ZnVO3 (P-1)

The starting structure is a calculated one from the Alexandria database (agm002172733).

We optimised the atoms and lattice with plane-wave HSE06 in our DFT code, keeping the symmetry. For comparison we relaxed it with r2SCAN (our DFT code) and the machine-learned potential PET-OMat-S.

Computing times, on virtual CPUs of a shared AMD EPYC server
Method | k-points | One run
HSE06 (our DFT code) | 5×5×5 | 2.2 min on 4 CPUs
r2SCAN (our DFT code) | 5×5×5 | 80 s on 2 CPUs
r2SCAN+rVV10 (our DFT code) | 5×5×5 | 59 s on 1 CPU
MS1 (VASP) | 5×5×5 | not given
PET-OMat-S | n/a | under 1 s on 1 CPU
One run is the wall time to compute the 10-atom cell from scratch, at fixed geometry with those k-points, plus any analysis of its bands, orbitals and charges, which differs between methods.

Bulk ZnVO3 was computed with parallel spins. At its relaxed geometry under PBEsol, the lower of two antiparallel starts ends within 15 meV per magnetic atom, so the true order is left open.

data_ZnVO3
_symmetry_space_group_name_H-M 'P-1'
_symmetry_Int_Tables_number 2
_cell_length_a 5.36
_cell_length_b 5.505
_cell_length_c 5.806
_cell_angle_alpha 66.42
_cell_angle_beta 65.2
_cell_angle_gamma 68.93
loop_
_atom_site_label
_atom_site_fract_x
_atom_site_fract_y
_atom_site_fract_z
O1 0.953 0.2267 0.0391
O2 0.1869 0.6674 0.3928
O3 0.4048 0.1408 0.1485
V1 0.2422 0.9134 0.0989
Zn1 0.0665 0.4167 0.2463

V has 5 O at 1.69 to 2.03 Å; Zn has 5 O at 1.93 to 2.25 Å.

Property | HSE06 | r2SCAN | PET-OMat-S
Band gap (eV) | 3.03 | 0.91 | n/a
Formation energy (eV/atom) | −2.129 | −2.135 | n/a
Spin moment per atom (μB) | 0.20 | 0.20 | n/a
Volume per atom (Å³) | 13.87 | 13.66 | 14.47
Bulk modulus (GPa) | n/a | n/a | 67
Shear modulus (GPa) | n/a | n/a | 24

PBEsol+DMFT in the program w2dynamics has no result, as its Monte Carlo chains stayed in different states.

At 0 K, PBEsol in our DFT code finds no imaginary vibration at the zone centre.